Crystal record: Cd2Zn3S3Se2 (R-3m)

Cd2Zn3S3Se2 was built from Mg2Pb3S3Se2 (R-3m; itself made from PbS by substitution) by replacing Mg by Cd, then replacing Pb by Zn.

Method
We optimised the atoms and lattice with plane-wave r2SCAN in VASP, keeping the symmetry. For comparison we relaxed it with PBEsol (VASP) and the machine-learned potential MACE-MPA-0.

Computing times, on virtual CPUs of a shared Intel Xeon server
Method | k-points | One run
r2SCAN (VASP) | 9×9×9 | 3.4 min on 16 CPUs
PBEsol (VASP) | 9×9×9 | 4.5 min on 2 CPUs
HSE06 (VASP) | 8×8×8 | 3.4 h on 16 CPUs
MACE-MPA-0 | n/a | under 1 s on 1 CPU
One run is the wall time to compute the 10-atom cell from scratch, at fixed geometry with those k-points, plus any analysis of its bands, orbitals and charges, which differs between methods. HSE06 (VASP) takes its exact exchange from every second k-point along each axis.

A machine-learned potential finds that this structure, once disturbed, distorts and gains at least 58 meV per atom. The formation energy's elemental references include the S8 molecule. The density of states is a broadened average over interpolated bands, and can be 20% or more from the value at the Fermi level itself.

Structure
{"space_group": "R-3m (No. 166, hexagonal axes)", "abc_angstrom": [3.751, 3.751, 46.421], "angles": [90, 90, 120], "sites": [["Cd", "6c", 0, 0, 0.3987], ["S", "3b", 0, 0, 0.5], ["S", "6c", 0, 0, 0.3034], ["Se", "6c", 0, 0, 0.1037], ["Zn", "6c", 0, 0, 0.1973], ["Zn", "3a", 0, 0, 0]]}

Properties
Property | Method and value
Formation energy (eV/atom) | r2SCAN gives −0.613, PBEsol gives −0.474, MACE-MPA-0 gives −0.458
Volume per atom (Å³) | r2SCAN gives 18.86, PBEsol gives 18.35, MACE-MPA-0 gives 19.38
Density of states at E_F (states/eV per atom) | r2SCAN gives 0.11, PBEsol gives 0.22

It has no band gap in r2SCAN.

Stability
At 0 K, MACE-MPA-0 finds it unstable against strain.